LiCu3Ru2S6 (C2/m)

LiCu3Ru2S6 was built from NaCu3Ru2S6 (C2/m; itself made from LiAg3Ru2O6 by substitution) by replacing Na by Li.

How was it computed?
PBE: plane-wave DFT (GPAW), gave the structure

Computing times, on virtual CPUs of a shared server
Method | k-points | One run
PBE (GPAW) | 7×7×5 | 3.3 min on 8 CPUs
MS2 (VASP) | 7×7×5 | not given
One run is the wall time to compute the 12-atom cell from scratch, at fixed geometry with those k-points, plus any analysis of its bands, orbitals and charges, which differs between methods.

A machine-learned potential finds that this structure, once disturbed, distorts and gains at least 9 meV per atom. The formation energy's elemental references include the S8 molecule.

What does the calculation predict?
Property | PBE
Formation energy (eV/atom) | −0.293
Volume per atom (Å³) | 19.30

It has no band gap in PBE. Local-orbital WC in the program SIESTA has no result, as its relaxation didn't settle in 14 steps. The machine-learned potential PET-OMAD-S has no result, as it relaxes the crystal to another structure.

Where are the atoms?
data_LiCu3Ru2S6
_symmetry_space_group_name_H-M 'C2/m'
_symmetry_Int_Tables_number 12
_cell_length_a 6.217
_cell_length_b 10.82
_cell_length_c 7.273
_cell_angle_alpha 90
_cell_angle_beta 108.8
_cell_angle_gamma 90
loop_
_atom_site_label
_atom_site_fract_x
_atom_site_fract_y
_atom_site_fract_z
Li1 0 0 0
S1 0.4406 0 0.1897
S2 0.381 0.3069 0.1913
Cu1 0 0.2279 0.5
Cu2 0 0.5 0.5
Ru1 0 0.3333 0

Li has 6 S at 2.64 to 2.74 Å; Ru has 6 S at 2.33 to 2.37 Å.